Relaxed structures: NbWS2Se2

Biaxial strain was applied to NbWS2Se2 in the (0001) plane. Positive strain is tensile. Indices refer to the conventional cell of the ordered crystal (P-6m2). The atoms and the rest of the lattice relaxed, so that the only stress is the imposed one.

NbWS2Se2 (P-6m2), +1% biaxial strain in the (0001) plane, relaxed in PBE+D3(BJ) (GPAW):
{"group": "P-6m2", "cell": {"a": 3.305, "c": 12.355}, "sites": [["Nb", "1f", "2/3", "1/3", 0.5], ["S", "2i", "2/3", "1/3", 0.1233], ["Se", "2h", "1/3", "2/3", 0.3605], ["W", "1c", "1/3", "2/3", 0]]}

NbWS2Se2 (P-6m2), +2% biaxial strain in the (0001) plane, relaxed in PBE+D3(BJ) (GPAW):
{"group": "P-6m2", "cell": {"a": 3.337, "c": 12.314}, "sites": [["Nb", "1f", "2/3", "1/3", 0.5], ["S", "2i", "2/3", "1/3", 0.1229], ["Se", "2h", "1/3", "2/3", 0.3611], ["W", "1c", "1/3", "2/3", 0]]}

NbWS2Se2 (P-6m2), +3% biaxial strain in the (0001) plane, relaxed in PBE+D3(BJ) (GPAW):
{"group": "P-6m2", "cell": {"a": 3.37, "c": 12.279}, "sites": [["Nb", "1f", "2/3", "1/3", 0.5], ["S", "2i", "2/3", "1/3", 0.1225], ["Se", "2h", "1/3", "2/3", 0.3617], ["W", "1c", "1/3", "2/3", 0]]}

NbWS2Se2 (P-6m2), +3% biaxial strain in the (0001) plane, other dimensions held, relaxed in PBE+D3(BJ) (GPAW):
{"group": "P-6m2", "cell": {"a": 3.37, "c": 12.396}, "sites": [["Nb", "1f", "2/3", "1/3", 0.5], ["S", "2i", "2/3", "1/3", 0.1214], ["Se", "2h", "1/3", "2/3", 0.3628], ["W", "1c", "1/3", "2/3", 0]]}
